Relaxed structures: Ge2BiSbSe5

In Ge2BiSbSe5, every Bi atom was replaced by Sc, Ga or In. Each began in the structure of Ge2BiSbSe5, and the atoms and the lattice relaxed within its symmetry.

Ge2BiSbSe5 (R3m), relaxed in rVV10 (our DFT code):
{"group": "R3m", "cell": {"a": 4.079, "c": 51.668}, "sites": [["Bi", "3a", 0, 0, 0.3099], ["Ge", "3a", 0, 0, 0.0889], ["Ge", "3a", 0, 0, 0.4918], ["Sb", "3a", 0, 0, 0.8998], ["Se", "3a", 0, 0, 0.0083], ["Se", "3a", 0, 0, 0.2017], ["Se", "3a", 0, 0, 0.3972], ["Se", "3a", 0, 0, 0.6026], ["Se", "3a", 0, 0, 0.7998]]}

Ge2ScSbSe5 (R3m), relaxed in r2SCAN+rVV10 (our DFT code):
{"group": "R3m", "cell": {"a": 3.897, "c": 51.29}, "sites": [["Ge", "3a", 0, 0, 0.5081], ["Ge", "3a", 0, 0, 0.9126], ["Sb", "3a", 0, 0, 0.0973], ["Sc", "3a", 0, 0, 0.6913], ["Se", "3a", 0, 0, 0.2002], ["Se", "3a", 0, 0, 0.392], ["Se", "3a", 0, 0, 0.6043], ["Se", "3a", 0, 0, 0.7951], ["Se", "3a", 0, 0, 0.9991]]}

Ge2GaSbSe5 (R3m), relaxed in r2SCAN+rVV10 (our DFT code):
{"group": "R3m", "cell": {"a": 3.852, "c": 50.407}, "sites": [["Ga", "3a", 0, 0, 0.3099], ["Ge", "3a", 0, 0, 0.0866], ["Ge", "3a", 0, 0, 0.4931], ["Sb", "3a", 0, 0, 0.9041], ["Se", "3a", 0, 0, 0.2045], ["Se", "3a", 0, 0, 0.3938], ["Se", "3a", 0, 0, 0.6082], ["Se", "3a", 0, 0, 0.7998], ["Se", "3a", 0, 0, 0.9999]]}

Ge2InSbSe5 (R3m), relaxed in rVV10 (our DFT code):
{"group": "R3m", "cell": {"a": 4.043, "c": 50.599}, "sites": [["Ge", "3a", 0, 0, 0.508], ["Ge", "3a", 0, 0, 0.9133], ["In", "3a", 0, 0, 0.6888], ["Sb", "3a", 0, 0, 0.0978], ["Se", "3a", 0, 0, 0.2008], ["Se", "3a", 0, 0, 0.3938], ["Se", "3a", 0, 0, 0.6055], ["Se", "3a", 0, 0, 0.7968], ["Se", "3a", 0, 0, 0.9954]]}

Ge2InSbSe5 (R3m), relaxed in r2SCAN+rVV10 (our DFT code):
{"group": "R3m", "cell": {"a": 3.943, "c": 50.338}, "sites": [["Ge", "3a", 0, 0, 0.088], ["Ge", "3a", 0, 0, 0.4923], ["In", "3a", 0, 0, 0.3097], ["Sb", "3a", 0, 0, 0.9018], ["Se", "3a", 0, 0, 0.0028], ["Se", "3a", 0, 0, 0.2033], ["Se", "3a", 0, 0, 0.3961], ["Se", "3a", 0, 0, 0.606], ["Se", "3a", 0, 0, 0.7999]]}

Ge2InSbSe5 (R3m), relaxed in LDA (CP2K):
{"group": "R3m", "cell": {"a": 3.912, "c": 48.252}, "sites": [["Ge", "3a", 0, 0, 0.5075], ["Ge", "3a", 0, 0, 0.9105], ["In", "3a", 0, 0, 0.6892], ["Sb", "3a", 0, 0, 0.0992], ["Se", "3a", 0, 0, 0.2013], ["Se", "3a", 0, 0, 0.3942], ["Se", "3a", 0, 0, 0.6036], ["Se", "3a", 0, 0, 0.7998], ["Se", "3a", 0, 0, 0.9947]]}

Ge2InSbSe5 (R3m), held on the lattice of Ge2BiSbSe5, relaxed in rVV10 (our DFT code) (doubtful):
{"group": "R3m", "cell": {"a": 4.078, "c": 51.629}, "sites": [["Ge", "3a", 0, 0, 0.5078], ["Ge", "3a", 0, 0, 0.9135], ["In", "3a", 0, 0, 0.6896], ["Sb", "3a", 0, 0, 0.0974], ["Se", "3a", 0, 0, 0.1999], ["Se", "3a", 0, 0, 0.3941], ["Se", "3a", 0, 0, 0.6052], ["Se", "3a", 0, 0, 0.7955], ["Se", "3a", 0, 0, 0.997]]}

Ge2InSbSe5 (R3m), held on the lattice of Ge2BiSbSe5, relaxed in r2SCAN+rVV10 (our DFT code):
{"group": "R3m", "cell": {"a": 3.984, "c": 51.176}, "sites": [["Ge", "3a", 0, 0, 0.0879], ["Ge", "3a", 0, 0, 0.4926], ["In", "3a", 0, 0, 0.3087], ["Sb", "3a", 0, 0, 0.9022], ["Se", "3a", 0, 0, 0.0011], ["Se", "3a", 0, 0, 0.2045], ["Se", "3a", 0, 0, 0.3966], ["Se", "3a", 0, 0, 0.6056], ["Se", "3a", 0, 0, 0.8009]]}
